Crystal record: MgCu2GeSe3Te (Cm)

This crystal was derived from MgCu2SiSe3Te (Cm) by replacing Si by Ge.

Structure relaxed by r2SCAN in our DFT code. Relaxed separately: the hybrid HSE06 (our DFT code), PBEsol (our DFT code) and the hybrid HSEsol+SOC (our DFT code).

Computing times, on virtual CPUs of a shared AMD EPYC server
Method | k-points | One run
r2SCAN (our DFT code) | 5×5×5 | 1.9 min on 1 CPU
PBEsol (our DFT code) | 5×5×5 | 77 s on 1 CPU
r2SCAN+D3(BJ) (GPAW) | 5×5×5 | not given
HSE06 (our DFT code) | 3×3×3 | 2.2 min on 1 CPU
HSEsol+SOC (our DFT code) | 3×3×3 | 3.5 min on 8 CPUs
One run is the wall time to compute the 8-atom cell from scratch, at fixed geometry with those k-points, plus any analysis of its bands, orbitals and charges, which differs between methods. Semilocal runs correct the energies, forces and stresses of HSE06 (our DFT code) and HSEsol+SOC (our DFT code) for a coarse k-mesh, and a single run's time leaves them out.

HSEsol is HSE06's screened hybrid on PBEsol in place of PBE. The HSE06 k-mesh is coarse, which can put its gap about 0.05 eV off.

Property | r2SCAN | HSE06 | PBEsol | HSEsol+SOC
Band gap (eV) | 0.39 | 1.12 | 0.06 | 1.06
Formation energy (eV/atom) | −0.509 | −0.560 | −0.396 | n/a
Volume per atom (Å³) | 23.98 | 24.25 | 23.56 | 23.46
Bulk modulus (GPa) | n/a | n/a | 60 | n/a
Harmonic-mean electron mass (m_e) | 0.089 | 0.138 | n/a | 0.131
Harmonic-mean hole mass (m_e) | 0.24 | 0.32 | n/a | 0.25

In r2SCAN the gap is direct; the valence edge is mainly Cu d, Se p and Te p.

At 0 K, r2SCAN finds no imaginary vibration at the zone centre.

The crystal is monoclinic (Cm). Its primitive cell in POSCAR format:
MgCu2GeSe3Te
1.0
4.1317 -4.119 -0.004
4.1317 4.119 -0.004
-4.0583 0 5.6403
Mg Ge Cu Se Te
1 1 2 3 1
Direct
0.4954 0.4954 0.4664
0.9813 0.9813 0.4835
0.7629 0.2366 0.9988
0.2366 0.7629 0.9988
0.8812 0.8812 0.747
0.0911 0.6254 0.2206
0.6254 0.0911 0.2206
0.3677 0.3677 0.7601

Mg has 3 Se at 2.59 to 2.60 and 1 Te at 2.79 Å; Cu has 3 Se at 2.41 to 2.42 and 1 Te at 2.55 Å; Ge has 3 Se at 2.41 to 2.42 and 1 Te at 2.59 Å.